Relaxed structures: Na5GaGe2

Films of Na5GaGe2 were cut with (001) or (100) faces. Each has the bulk's composition, and bare surfaces. The in-plane lattice was held at the bulk's, and all atoms relaxed.

The (001) surface of Na5GaGe2 (P21/m), 8.1 Å film, relaxed in r2SCAN:
16
Lattice="5.5926 0 0 0 9.225 0 0 0 20.841" pbc="T T F"
Na 4.656 2.306 6.664
Ge 1.881 2.306 7.696
Na 2.382 5.276 8.021
Na 2.382 8.562 8.021
Ge 5.035 6.919 8.851
Na 5.502 0.688 9.506
Na 5.502 3.924 9.506
Ga 2.784 2.306 9.882
Ga 0.484 6.919 10.959
Na 3.359 5.301 11.335
Na 3.359 8.537 11.335
Ge 3.826 2.306 11.99
Na 0.886 0.663 12.821
Na 0.886 3.949 12.821
Ge 1.386 6.919 13.145
Na 4.204 6.919 14.177

The (001) surface of Na5GaGe2 (P21/m), 8.1 Å film, relaxed in PBEsol:
16
Lattice="5.5904 0 0 0 9.2072 0 0 0 20.841" pbc="T T F"
Na 4.635 2.302 6.698
Ge 1.864 2.302 7.688
Na 2.397 5.258 8.015
Na 2.397 8.553 8.015
Ge 5.033 6.905 8.833
Na 5.515 0.683 9.523
Na 5.515 3.921 9.523
Ga 2.783 2.302 9.884
Ga 0.484 6.905 10.957
Na 3.342 5.286 11.318
Na 3.342 8.525 11.318
Ge 3.823 2.302 12.008
Na 0.869 0.654 12.826
Na 0.869 3.95 12.826
Ge 1.402 6.905 13.153
Na 4.222 6.905 14.143

The (100) surface of Na5GaGe2 (P21/m), 11.1 Å film, relaxed in r2SCAN:
32
Lattice="9.225 0 0 0 8.2386 0 0 0 23.3221" pbc="T T F"
Na 6.919 3.913 6.707
Na 0.473 6.62 6.976
Na 4.139 6.62 6.976
Ge 6.919 6.655 7.54
Ga 6.919 0.69 7.879
Ge 2.306 4.791 8.456
Na 0.619 2.219 8.655
Na 3.993 2.219 8.655
Ge 6.919 2.571 9.28
Na 5.293 5.117 9.683
Na 8.544 5.117 9.683
Ga 2.306 6.795 9.718
Na 5.369 0.027 10.492
Na 8.469 0.027 10.492
Ge 2.306 0.583 10.912
Na 2.306 3.625 11.201
Na 6.919 3.031 12.122
Ge 6.919 6.073 12.41
Na 0.756 6.629 12.83
Na 3.856 6.629 12.83
Na 0.681 1.539 13.639
Na 3.932 1.539 13.639
Ga 6.919 8.099 13.604
Ge 2.306 4.084 14.042
Na 5.232 4.437 14.667
Na 8.606 4.437 14.667
Ge 6.919 1.864 14.866
Ga 2.306 5.966 15.443
Ge 2.306 0.001 15.782
Na 5.086 0.035 16.347
Na 8.752 0.035 16.347
Na 2.306 2.743 16.615

The (100) surface of Na5GaGe2 (P21/m), 11.1 Å film, relaxed in PBEsol:
32
Lattice="9.2072 0 0 0 8.223 0 0 0 23.3221" pbc="T T F"
Na 6.905 3.916 6.72
Na 0.463 6.626 6.985
Na 4.14 6.626 6.985
Ge 6.905 6.629 7.643
Ga 6.905 0.708 7.875
Ge 2.302 4.769 8.411
Na 0.617 2.201 8.624
Na 3.987 2.201 8.624
Ge 6.905 2.59 9.296
Na 5.25 5.091 9.734
Na 8.561 5.091 9.734
Ga 2.302 6.77 9.712
Na 5.357 0.017 10.483
Na 8.454 0.017 10.483
Ge 2.302 0.593 10.898
Na 2.302 3.638 11.174
Na 6.905 3.005 12.148
Ge 6.905 6.05 12.424
Na 0.754 6.626 12.84
Na 3.85 6.626 12.84
Na 0.647 1.552 13.588
Na 3.957 1.552 13.588
Ga 6.905 8.096 13.61
Ge 2.302 4.053 14.026
Na 5.22 4.443 14.699
Na 8.591 4.443 14.699
Ge 6.905 1.874 14.911
Ga 2.302 5.935 15.448
Ge 2.302 0.014 15.679
Na 5.067 0.017 16.337
Na 8.744 0.017 16.337
Na 2.302 2.727 16.602
